Relaxed structures: Sr2CuO3

In Sr2CuO3, a fraction x of the Cu atoms was replaced by Mn. Every composition used one cell of 12 atoms with 2 of these sites, and the atoms and the lattice relaxed.

Sr4MnCuO6 (C2/m), spin-polarized, relaxed in PBEsol:
{"group": "C2/m", "cell": {"a": 5.271, "b": 12.498, "c": 5.268, "beta": 97.4}, "sites": [["Cu", "2d", 0, 0.5, 0.5], ["Mn", "2a", 0, 0, 0], ["O", "4g", 0, 0.1534, 0], ["O", "4h", 0, 0.3444, 0.5], ["O", "4i", 0.2352, 0, 0.7668], ["Sr", "4g", 0, 0.353, 0], ["Sr", "4h", 0, 0.1475, 0.5]]}

Sr4MnCuO6 (C2/m), spin-polarized, relaxed in r2SCAN+rVV10:
{"group": "C2/m", "cell": {"a": 5.259, "b": 12.603, "c": 5.259, "beta": 96.46}, "sites": [["Cu", "2d", 0, 0.5, 0.5], ["Mn", "2a", 0, 0, 0], ["O", "4g", 0, 0.1532, 0], ["O", "4h", 0, 0.3443, 0.5], ["O", "4i", 0.2396, 0, 0.7625], ["Sr", "4g", 0, 0.3527, 0], ["Sr", "4h", 0, 0.1475, 0.5]]}

Sr4MnCuO6 (C2/m), spin-polarized, relaxed in HSE06:
{"group": "C2/m", "cell": {"a": 5.451, "b": 12.399, "c": 5.443, "beta": 101.23}, "sites": [["Cu", "2d", 0, 0.5, 0.5], ["Mn", "2a", 0, 0, 0], ["O", "4g", 0, 0.1547, 0], ["O", "4h", 0, 0.3464, 0.5], ["O", "4i", 0.2184, 0, 0.7824], ["Sr", "4g", 0, 0.3532, 0], ["Sr", "4h", 0, 0.1482, 0.5]]}

Sr2MnO3 (C2/m), spin-polarized, relaxed in r2SCAN:
{"group": "C2/m", "cell": {"a": 5.284, "b": 12.675, "c": 3.585, "beta": 132.71}, "sites": [["Mn", "2a", 0, 0, 0], ["O", "2d", 0, 0.5, 0.5], ["O", "4g", 0, 0.1543, 0], ["Sr", "4g", 0, 0.3527, 0]]}

Sr2MnO3 (C2/m), spin-polarized, relaxed in PBEsol:
{"group": "C2/m", "cell": {"a": 5.23, "b": 12.51, "c": 3.565, "beta": 132.96}, "sites": [["Mn", "2a", 0, 0, 0], ["O", "2d", 0, 0.5, 0.5], ["O", "4g", 0, 0.1537, 0], ["Sr", "4g", 0, 0.3537, 0]]}

Sr2MnO3 (started in C2/m), spin-polarized, relaxed in HSE06:
{"group": "Immm", "cell": {"a": 3.588, "b": 3.885, "c": 12.664}, "sites": [["Mn", "2a", 0, 0, 0], ["O", "2d", 0, 0.5, 0], ["O", "4i", 0, 0, 0.1541], ["Sr", "4i", 0, 0, 0.3525]]}
